Relaxed structures: CrCoAl5

One point defect at a time was put into CrCoAl5: Cr vacancy; Co vacancy; Cr-on-Co antisite. The perfect cell has 28 atoms. Its lattice was held, and the atoms relaxed.

CrCoAl5 (P4/mmm), spin-polarized, relaxed in r2SCAN (VASP):
{"group": "P4/mmm", "cell": {"a": 4.044, "c": 6.321}, "sites": [["Al", "1c", 0.5, 0.5, 0], ["Al", "4i", 0, 0.5, 0.2946], ["Co", "1b", 0, 0, 0.5], ["Cr", "1a", 0, 0, 0]]}

A neutral Cr vacancy in CrCoAl5 (P4/mmm), 28-atom cell, spin-polarized, relaxed in r2SCAN (VASP):
{"group": "I4/mmm", "cell": {"a": 8.088, "c": 12.643}, "sites": [["Al", "8h", 0.2479, 0.2479, 0.5], ["Al", "16n", 0, 0.2464, 0.1459], ["Al", "16n", 0, 0.2523, 0.3525], ["Co", "4d", 0, 0.5, 0.25], ["Co", "4e", 0, 0, 0.254], ["Cr", "2b", 0, 0, 0.5], ["Cr", "4c", 0, 0.5, 0]]}

A neutral Cr vacancy in CrCoAl5 (P4/mmm), 28-atom cell, spin-polarized, relaxed in PBEsol (VASP):
{"group": "I4/mmm", "cell": {"a": 8.034, "c": 12.535}, "sites": [["Al", "8h", 0.2453, 0.2453, 0.5], ["Al", "16n", 0, 0.2478, 0.1436], ["Al", "16n", 0, 0.2505, 0.3533], ["Co", "4d", 0, 0.5, 0.25], ["Co", "4e", 0, 0, 0.2513], ["Cr", "2b", 0, 0, 0.5], ["Cr", "4c", 0, 0.5, 0]]}

A neutral Co vacancy in CrCoAl5 (P4/mmm), 28-atom cell, spin-polarized, relaxed in r2SCAN (VASP):
{"group": "I4/mmm", "cell": {"a": 8.088, "c": 12.643}, "sites": [["Al", "8f", 0.25, 0.25, 0.25], ["Al", "16n", 0, 0.2486, 0.1045], ["Al", "16n", 0, 0.2497, 0.3966], ["Co", "2b", 0, 0, 0.5], ["Co", "4c", 0, 0.5, 0], ["Cr", "4d", 0, 0.5, 0.25], ["Cr", "4e", 0, 0, 0.2487]]}

A neutral Co vacancy in CrCoAl5 (P4/mmm), 28-atom cell, spin-polarized, relaxed in PBEsol (VASP):
{"group": "I4/mmm", "cell": {"a": 8.034, "c": 12.535}, "sites": [["Al", "8f", 0.25, 0.25, 0.25], ["Al", "16n", 0, 0.2478, 0.1055], ["Al", "16n", 0, 0.2506, 0.3952], ["Co", "2b", 0, 0, 0.5], ["Co", "4c", 0, 0.5, 0], ["Cr", "4d", 0, 0.5, 0.25], ["Cr", "4e", 0, 0, 0.2498]]}

A neutral Cr-on-Co antisite in CrCoAl5 (P4/mmm), 28-atom cell, spin-polarized, relaxed in r2SCAN (VASP):
{"group": "I4/mmm", "cell": {"a": 8.088, "c": 12.643}, "sites": [["Al", "8f", 0.25, 0.25, 0.25], ["Al", "16n", 0, 0.2497, 0.3964], ["Al", "16n", 0, 0.256, 0.1045], ["Co", "2b", 0, 0, 0.5], ["Co", "4c", 0, 0.5, 0], ["Cr", "2a", 0, 0, 0], ["Cr", "4d", 0, 0.5, 0.25], ["Cr", "4e", 0, 0, 0.2449]]}

A neutral Cr-on-Co antisite in CrCoAl5 (P4/mmm), 28-atom cell, spin-polarized, relaxed in PBEsol (VASP):
{"group": "I4/mmm", "cell": {"a": 8.034, "c": 12.535}, "sites": [["Al", "8f", 0.25, 0.25, 0.25], ["Al", "16n", 0, 0.2499, 0.3953], ["Al", "16n", 0, 0.2541, 0.1051], ["Co", "2b", 0, 0, 0.5], ["Co", "4c", 0, 0.5, 0], ["Cr", "2a", 0, 0, 0], ["Cr", "4d", 0, 0.5, 0.25], ["Cr", "4e", 0, 0, 0.2462]]}
